Relaxed structures: MgFeF4

Films of MgFeF4 with (100) faces were cut to different thicknesses. Each has the bulk's composition, and bare surfaces. Indices refer to the conventional cell of the ordered crystal (Cmmm). On the tetragonal axes of the simpler crystal in which Mg and Fe aren't told apart, (100) is of the type {110}. The in-plane lattice was held at the bulk's, and all atoms relaxed.

MgFeF4 (Cmmm), spin-polarized, relaxed in PBEsol:
{"group": "Cmmm", "cell": {"a": 6.674, "b": 6.821, "c": 3.025}, "sites": [["F", "4g", 0.195, 0.5, 0], ["F", "4j", 0, 0.2093, 0.5], ["Fe", "2a", 0, 0, 0], ["Mg", "2c", 0, 0.5, 0.5]]}

The (100) surface of MgFeF4 (Cmmm), 6.7 Å film, spin-polarized, relaxed in PBEsol:
12
Lattice="6.8209 0 0 0 3.0251 0 0 0 18.9401" pbc="T T F"
F 0 0 6.341
Mg 0 1.513 7.451
F 2.094 1.513 7.688
F 4.727 1.513 7.688
Fe 3.41 0 8.072
F 0 0 8.9
F 3.41 0 10.04
Fe 0 0 10.868
F 1.317 1.513 11.252
F 5.504 1.513 11.252
Mg 3.41 1.513 11.49
F 3.41 0 12.599

The (100) surface of MgFeF4 (Cmmm), 10.0 Å film, spin-polarized, relaxed in PBEsol:
18
Lattice="6.8209 0 0 0 3.0251 0 0 0 22.2775" pbc="T T F"
F 0 0 6.531
Mg 0 1.513 7.647
F 2.08 1.513 7.64
F 4.741 1.513 7.64
Fe 3.41 0 7.868
F 0 0 9.12
F 3.41 0 9.865
Fe 0 0 11.139
F 1.43 1.513 11.139
Mg 3.41 1.513 11.139
F 5.391 1.513 11.139
F 3.41 0 12.412
F 0 0 13.158
Fe 3.41 0 14.41
Mg 0 1.513 14.63
F 2.08 1.513 14.638
F 4.741 1.513 14.638
F 0 0 15.747

The (100) surface of MgFeF4 (Cmmm), 13.3 Å film, spin-polarized, relaxed in PBEsol:
24
Lattice="6.8209 0 0 0 3.0251 0 0 0 25.6149" pbc="T T F"
F 0 0 6.418
Mg 0 1.513 7.533
F 2.088 1.513 7.666
F 4.733 1.513 7.666
Fe 3.41 0 7.975
F 0 0 8.987
F 3.41 0 9.974
Fe 0 0 10.979
F 1.419 1.513 11.149
F 5.402 1.513 11.149
Mg 3.41 1.513 11.29
F 3.41 0 12.558
F 0 0 13.057
Mg 0 1.513 14.325
F 1.992 1.513 14.465
F 4.829 1.513 14.465
Fe 3.41 0 14.636
F 0 0 15.641
F 3.41 0 16.628
Fe 0 0 17.639
F 1.322 1.513 17.949
F 5.499 1.513 17.949
Mg 3.41 1.513 18.082
F 3.41 0 19.197
